Relaxed structures: CdHgSTe

Biaxial strain was applied to CdHgSTe in the (001) plane. Positive strain is tensile. Indices refer to the conventional cell of the ordered crystal (Pmm2). On the tetragonal axes of the simpler crystal in which Cd and Hg aren't told apart, (001) is of the type {001}. The atoms and the rest of the lattice relaxed, so that the only stress is the imposed one.

CdHgSTe (Pmm2), relaxed in PBE+D4 (CP2K):
{"group": "Pmm2", "cell": {"a": 4.417, "b": 4.429, "c": 6.195}, "sites": [["Cd", "1a", 0, 0, 0.031], ["Hg", "1d", 0.5, 0.5, 0.4705], ["S", "1c", 0.5, 0, 0.2456], ["Te", "1b", 0, 0.5, 0.7529]]}

CdHgSTe (Pmm2), -1% biaxial strain in the (001) plane, relaxed in r2SCAN (VASP):
{"group": "Pmm2", "cell": {"a": 4.385, "b": 4.39, "c": 6.275}, "sites": [["Cd", "1a", 0, 0, 0.9701], ["Hg", "1d", 0.5, 0.5, 0.526], ["S", "1b", 0, 0.5, 0.7545], ["Te", "1c", 0.5, 0, 0.2494]]}

CdHgSTe (Pmm2), -1% biaxial strain in the (001) plane, relaxed in PBE (VASP):
{"group": "Pmm2", "cell": {"a": 4.416, "b": 4.426, "c": 6.371}, "sites": [["Cd", "1a", 0, 0, 0.0291], ["Hg", "1d", 0.5, 0.5, 0.4738], ["S", "1c", 0.5, 0, 0.2457], ["Te", "1b", 0, 0.5, 0.7514]]}

CdHgSTe (Pmm2), -1% biaxial strain in the (001) plane, relaxed in PBE+D4 (CP2K):
{"group": "Pmm2", "cell": {"a": 4.372, "b": 4.385, "c": 6.289}, "sites": [["Cd", "1a", 0, 0, 0.0304], ["Hg", "1d", 0.5, 0.5, 0.4708], ["S", "1c", 0.5, 0, 0.2459], ["Te", "1b", 0, 0.5, 0.7529]]}

CdHgSTe (Pmm2), +1% biaxial strain in the (001) plane, relaxed in r2SCAN (VASP):
{"group": "Pmm2", "cell": {"a": 4.474, "b": 4.478, "c": 6.093}, "sites": [["Cd", "1a", 0, 0, 0.9689], ["Hg", "1d", 0.5, 0.5, 0.5265], ["S", "1b", 0, 0.5, 0.7552], ["Te", "1c", 0.5, 0, 0.2495]]}

CdHgSTe (Pmm2), +1% biaxial strain in the (001) plane, relaxed in PBE (VASP):
{"group": "Pmm2", "cell": {"a": 4.505, "b": 4.515, "c": 6.198}, "sites": [["Cd", "1a", 0, 0, 0.0299], ["Hg", "1d", 0.5, 0.5, 0.4735], ["S", "1c", 0.5, 0, 0.2452], ["Te", "1b", 0, 0.5, 0.7514]]}

CdHgSTe (Pmm2), +1% biaxial strain in the (001) plane, relaxed in PBE+D4 (CP2K):
{"group": "Pmm2", "cell": {"a": 4.46, "b": 4.474, "c": 6.1}, "sites": [["Cd", "1a", 0, 0, 0.0316], ["Hg", "1d", 0.5, 0.5, 0.47], ["S", "1c", 0.5, 0, 0.2454], ["Te", "1b", 0, 0.5, 0.753]]}

CdHgSTe (Pmm2), +2% biaxial strain in the (001) plane, relaxed in r2SCAN (VASP):
{"group": "Pmm2", "cell": {"a": 4.518, "b": 4.523, "c": 6.0}, "sites": [["Cd", "1a", 0, 0, 0.9683], ["Hg", "1d", 0.5, 0.5, 0.5267], ["S", "1b", 0, 0.5, 0.7555], ["Te", "1c", 0.5, 0, 0.2495]]}

CdHgSTe (Pmm2), +2% biaxial strain in the (001) plane, relaxed in PBE (VASP):
{"group": "Pmm2", "cell": {"a": 4.55, "b": 4.56, "c": 6.11}, "sites": [["Cd", "1a", 0, 0, 0.0303], ["Hg", "1d", 0.5, 0.5, 0.4734], ["S", "1c", 0.5, 0, 0.2449], ["Te", "1b", 0, 0.5, 0.7514]]}

CdHgSTe (Pmm2), +2% biaxial strain in the (001) plane, relaxed in PBE+D4 (CP2K):
{"group": "Pmm2", "cell": {"a": 4.504, "b": 4.518, "c": 6.003}, "sites": [["Cd", "1a", 0, 0, 0.0323], ["Hg", "1d", 0.5, 0.5, 0.4695], ["S", "1c", 0.5, 0, 0.2451], ["Te", "1b", 0, 0.5, 0.7531]]}

CdHgSTe (Pmm2), +2% biaxial strain in the (001) plane, other dimensions held, relaxed in r2SCAN (VASP):
{"group": "Pmm2", "cell": {"a": 4.518, "b": 4.523, "c": 6.185}, "sites": [["Cd", "1a", 0, 0, 0.9696], ["Hg", "1d", 0.5, 0.5, 0.5252], ["S", "1b", 0, 0.5, 0.7555], ["Te", "1c", 0.5, 0, 0.2498]]}

CdHgSTe (Pmm2), +2% biaxial strain in the (001) plane, other dimensions held, relaxed in PBE (VASP):
{"group": "Pmm2", "cell": {"a": 4.55, "b": 4.56, "c": 6.287}, "sites": [["Cd", "1a", 0, 0, 0.0293], ["Hg", "1d", 0.5, 0.5, 0.4747], ["S", "1c", 0.5, 0, 0.2449], ["Te", "1b", 0, 0.5, 0.7512]]}

CdHgSTe (Pmm2), +2% biaxial strain in the (001) plane, other dimensions held, relaxed in PBE+D4 (CP2K):
{"group": "Pmm2", "cell": {"a": 4.504, "b": 4.518, "c": 6.194}, "sites": [["Cd", "1a", 0, 0, 0.0308], ["Hg", "1d", 0.5, 0.5, 0.4711], ["S", "1c", 0.5, 0, 0.2452], ["Te", "1b", 0, 0.5, 0.7529]]}
